Relaxed structures: Ni2AuIn2

In Ni2AuIn2, every Ni atom was replaced by Co, Cu or Pd. Each began in the structure of Ni2AuIn2, and the atoms and the lattice relaxed within its symmetry.

Cu2AuIn2 (P3m1), held on the lattice of Ni2AuIn2, relaxed in PBEsol (Quantum ESPRESSO):
{"group": "P3m1", "cell": {"a": 4.274, "c": 5.219}, "sites": [["Au", "1b", "1/3", "2/3", 0.6397], ["Cu", "1b", "1/3", "2/3", 0.143], ["Cu", "1c", "2/3", "1/3", 0.8893], ["In", "1a", 0, 0, 0.9415], ["In", "1c", "2/3", "1/3", 0.3866]]}
